Relaxed structures: HfTe

Sheets with different numbers of (001) layers were taken from layered HfTe, stacked as in the bulk. Each sheet stands free in vacuum, and its atoms and in-plane lattice relaxed.

A sheet of HfTe (P4/nmm), 1 layer, relaxed in r2SCAN+D3(BJ) (our DFT code):
4
Lattice="3.6994 0 0 0 3.6994 0 0 0 17.4794" pbc="T T F"
Te 1.85 0 6.55
Hf 0 1.85 7.893
Hf 1.85 0 9.586
Te 0 1.85 10.93

A sheet of HfTe (P4/nmm), 1 layer, relaxed in rVV10 (our DFT code):
4
Lattice="3.7273 0 0 0 3.7273 0 0 0 17.4794" pbc="T T F"
Te 1.864 0 6.479
Hf 0 1.864 7.904
Hf 1.864 0 9.575
Te 0 1.864 11.001

A sheet of HfTe (P4/nmm), 1 layer, relaxed in LDA (VASP):
4
Lattice="3.6512 0 0 0 3.6512 0 0 0 17.4794" pbc="T T F"
Te 1.826 0 6.591
Hf 0 1.826 7.911
Hf 1.826 0 9.569
Te 0 1.826 10.888

A sheet of HfTe (P4/nmm), 2 layers, relaxed in r2SCAN+D3(BJ) (our DFT code):
8
Lattice="3.6964 0 0 0 3.6964 0 0 0 24.8695" pbc="T T F"
Te 1.848 0 6.591
Hf 0 1.848 7.943
Hf 1.848 0 9.641
Te 0 1.848 10.974
Te 1.848 0 13.896
Hf 0 1.848 15.229
Hf 1.848 0 16.927
Te 0 1.848 18.279

A sheet of HfTe (P4/nmm), 2 layers, relaxed in rVV10 (our DFT code):
8
Lattice="3.7316 0 0 0 3.7316 0 0 0 24.8695" pbc="T T F"
Te 1.866 0 6.449
Hf 0 1.866 7.867
Hf 1.866 0 9.549
Te 0 1.866 10.953
Te 1.866 0 13.916
Hf 0 1.866 15.321
Hf 1.866 0 17.002
Te 0 1.866 18.421

A sheet of HfTe (P4/nmm), 2 layers, relaxed in LDA (VASP):
8
Lattice="3.6528 0 0 0 3.6528 0 0 0 24.8695" pbc="T T F"
Te 1.826 0 6.807
Hf 0 1.826 8.13
Hf 1.826 0 9.807
Te 0 1.826 11.108
Te 1.826 0 13.761
Hf 0 1.826 15.062
Hf 1.826 0 16.739
Te 0 1.826 18.063

A sheet of HfTe (P4/nmm), 3 layers, relaxed in r2SCAN+D3(BJ) (our DFT code):
12
Lattice="3.6973 0 0 0 3.6973 0 0 0 32.2597" pbc="T T F"
Te 1.849 0 6.682
Hf 0 1.849 8.036
Hf 1.849 0 9.735
Te 0 1.849 11.066
Te 1.849 0 13.951
Hf 0 1.849 15.273
Hf 1.849 0 16.986
Te 0 1.849 18.308
Te 1.849 0 21.194
Hf 0 1.849 22.525
Hf 1.849 0 24.224
Te 0 1.849 25.577

A sheet of HfTe (P4/nmm), 3 layers, relaxed in rVV10 (our DFT code):
12
Lattice="3.7336 0 0 0 3.7336 0 0 0 32.2597" pbc="T T F"
Te 1.867 0 6.431
Hf 0 1.867 7.847
Hf 1.867 0 9.531
Te 0 1.867 10.933
Te 1.867 0 13.887
Hf 0 1.867 15.281
Hf 1.867 0 16.979
Te 0 1.867 18.373
Te 1.867 0 21.327
Hf 0 1.867 22.728
Hf 1.867 0 24.413
Te 0 1.867 25.829

A sheet of HfTe (P4/nmm), 3 layers, relaxed in LDA (VASP):
12
Lattice="3.6594 0 0 0 3.6594 0 0 0 32.2597" pbc="T T F"
Te 1.83 0 7.126
Hf 0 1.83 8.44
Hf 1.83 0 10.127
Te 0 1.83 11.416
Te 1.83 0 14
Hf 0 1.83 15.265
Hf 1.83 0 16.995
Te 0 1.83 18.26
Te 1.83 0 20.844
Hf 0 1.83 22.133
Hf 1.83 0 23.819
Te 0 1.83 25.134
